Relaxed structures: In5AlP6

In In5AlP6, one In atom in 10 (site 2 of 5) was replaced by Cd or Hg. All runs used one cell of 24 atoms, in which the atoms and the lattice relaxed.

Cd substituting for In (site 2 of 5) in In5AlP6 (Pm), 1 in 10, relaxed in PBE (VASP):
24
Lattice="-7.1759 -4.143 0.0016 7.1759 -4.143 -0.0016 -0.0022 4.143 10.2302" pbc="T T T"
Cd 3.543 -6.215 0.055
P 0.023 -4.141 2.489
P 0.023 -0.002 2.489
P -3.604 -2.072 2.604
P 3.57 -2.072 2.586
In -1.171 -6.215 3.409
In -1.185 -2.072 3.41
In 2.38 -4.156 3.507
In 2.38 0.013 3.507
P -1.078 -2.072 5.981
P 6.092 -2.072 5.993
P 2.274 -4.139 6.087
P 2.274 -0.004 6.087
In -2.391 -4.134 6.833
Al 1.18 -2.072 6.83
In -2.391 -0.009 6.833
Al 1.19 2.072 6.822
P 1.208 -2.072 9.204
P 1.204 2.072 9.222
P -2.409 0.017 9.376
P 4.767 -0.017 9.375
In 0.017 -4.125 10.145
In 0.017 -0.018 10.145
In 3.586 2.072 10.228

Hg substituting for In (site 2 of 5) in In5AlP6 (Pm), 1 in 10, relaxed in PBE (VASP):
24
Lattice="-7.1772 -4.1433 0.0014 7.1772 -4.1433 -0.0014 -0.002 4.1433 10.2271" pbc="T T T"
In 3.582 -2.072 0.001
Hg 3.539 -6.215 0.067
P 0.021 -4.142 2.49
P 0.021 -0.001 2.49
P -3.602 -2.072 2.604
P 3.573 -2.072 2.586
In -1.172 -6.215 3.408
In -1.18 -2.072 3.409
In 2.378 -4.151 3.5
In 2.378 0.008 3.5
P -1.077 -2.072 5.983
P 6.094 -2.072 5.991
P 2.276 -4.14 6.083
P 2.276 -0.003 6.083
In -2.391 -4.137 6.828
Al 1.185 -2.072 6.823
In -2.391 -0.007 6.828
Al 1.19 2.072 6.817
P 1.208 -2.072 9.203
P 1.205 2.072 9.217
P -2.41 0.018 9.374
P 4.767 -0.018 9.373
In 0.018 -4.132 10.146
In 0.018 -0.011 10.146
